Computed properties of TaW2Mo3 (Pm)

The starting structure is that of Mo (Im-3m), with 1/6 of the Mo replaced by Ta and 1/3 of the Mo replaced by W in one ordered arrangement.

We optimised the atoms and lattice with plane-wave PBEsol in VASP, keeping the symmetry. For comparison we relaxed it with the machine-learned potential PET-MAD-S 1.6.

Computing times, on virtual CPUs of a shared server
Method | k-points | One run
PBEsol (VASP) | 14×8×5 | not given
r2SCAN (Quantum ESPRESSO) | 14×8×5 | 11 min on 8 CPUs
PET-MAD-S 1.6 | n/a | under 1 s on 1 CPU
One run is the wall time to compute the 6-atom cell from scratch, at fixed geometry with those k-points, plus any analysis of its bands, orbitals and charges, which differs between methods.

The density of states is a broadened average over interpolated bands, and can be 20% or more from the value at the Fermi level itself. The k-mesh alone can make changes of about 3% in the density of states, so its trend here is hardly resolved.

The crystal is monoclinic (Pm). Its primitive cell in JSON:
{"lattice_angstrom": [[2.7432, 0.0, -0.0013], [0.0, 4.4635, 0.0], [-0.0154, 0.0, 7.7455]], "species": ["Mo", "Mo", "Mo", "Ta", "W", "W"], "fractional": [[0.9977, 0.0, 0.0033], [0.3354, 0.0, 0.3323], [0.6712, 0.5, 0.1697], [0.331, 0.5, 0.8351], [0.6688, 0.0, 0.6631], [0.9959, 0.5, 0.4966]]}

Formation energy (eV/atom): PBEsol gives −0.064, PET-MAD-S 1.6 gives −0.046
Volume per atom (Å³): PBEsol gives 15.81, PET-MAD-S 1.6 gives 16.16
Bulk modulus (GPa): PET-MAD-S 1.6 gives 195
Density of states at E_F (states/eV per atom): PBEsol gives 0.45

It has no band gap in PBEsol, and the states at the Fermi level are mainly Mo d and W d. The force field EAM disagrees on the bulk modulus, giving 271 GPa.

At 0 K, PET-MAD-S 1.6 finds no imaginary vibration in a supercell of 48 atoms.